MgPbMn2Te4 (R3m)

MgPbMn2Te4 was modelled from MgHgZn2Te4 (R3m; itself made from ZnTe by substitution) by replacing Zn by Mn, then replacing Hg by Pb.

HSE06: hybrid DFT (our DFT code), gave the structure
r2SCAN: meta-GGA DFT (our DFT code), relaxed for itself
MACE-MPA-0: machine-learned potential, relaxed for itself

Computing times, on virtual CPUs of a shared AMD EPYC server
Method | k-points | One run
HSE06 (our DFT code) | 3×3×3 | 93 s on 2 CPUs
r2SCAN (our DFT code) | 10×10×10 | 3.5 min on 4 CPUs
r2SCAN (our DFT code, second run) | 10×10×10 | 96 s on 4 CPUs
HLE17 (VASP) | 10×10×10 | not given
HSE12s (our DFT code) | 4×4×4 | 84 s on 6 CPUs
MACE-MPA-0 | n/a | under 1 s on 1 CPU
PBEsol+DMFT (w2dynamics) | 8×8×8 | not given
One run is the wall time to compute the 8-atom cell from scratch, at fixed geometry with those k-points, plus any analysis of its bands, orbitals and charges, which differs between methods. Semilocal runs correct the energies, forces and stresses of HSE06 (our DFT code) and HSE12s (our DFT code) for a coarse k-mesh, and a single run's time leaves them out. DMFT's k-points and times are for primitive cells, which can have fewer atoms, and one run covers its bands and all the iterations of its loop.

A machine-learned potential finds that this structure, once disturbed, distorts and gains at least 47 meV per atom. Spin-orbit coupling is left out of the properties listed below, though the crystal holds Pb and Te. The formation energy's elemental references include antiferromagnetic fcc Mn. The HSE06 k-mesh is coarse, which can put its gap about 0.1 eV off. Bulk MgPbMn2Te4 was computed with parallel spins. At its relaxed geometry under PBEsol, the lower of two antiparallel starts ends about 150 meV per magnetic atom lower, so the moment, gap and stability given are not the ground state's.

The crystal is trigonal (R3m). Its primitive cell in POSCAR format:
MgPbMn2Te4
1.0
-4.5915 0 0
2.2957 -3.9763 0
2.2957 1.3254 15.9068
Mg Mn Te Pb
1 2 4 1
Direct
0.7364 0.8682 0.6046
0.2495 0.1248 0.3743
0.7634 0.3817 0.1451
0.8552 0.9276 0.7828
0.3671 0.1835 0.5506
0.881 0.4405 0.3215
0.3938 0.6969 0.0907
0.2536 0.6268 0.8804

Property | Method and value
Band gap (eV) | HSE06 gives 1.42, r2SCAN gives 0.68
Formation energy (eV/atom) | HSE06 gives −0.664, r2SCAN gives −0.598, MACE-MPA-0 gives −0.345
Spin moment per atom (μB) | HSE06 gives 1.25, r2SCAN gives 1.25
Volume per atom (Å³) | HSE06 gives 36.30, r2SCAN gives 35.87, MACE-MPA-0 gives 36.40

PBEsol in our DFT code disagrees on the band gap, giving 0.00 eV. Local-orbital LDA in the program SIESTA disagrees on the band gap, giving 0.19 eV. Dynamical mean-field theory (PBEsol+DMFT in w2dynamics; U = 6 eV and J = 0.76 eV on Mn d; a static U of 2 eV on Te p) describes the paramagnet at 600 K. Such results depend on U and J, and a gap is typically 0.6 eV off. The paramagnet is an insulator, whose states are 19% Mn d just below the gap and 0% just above. It has a gap of about 1.0 eV and unscreened d moments of up to 4.8 μB.

At 0 K, HSE06 finds a vibration that is very soft or unstable.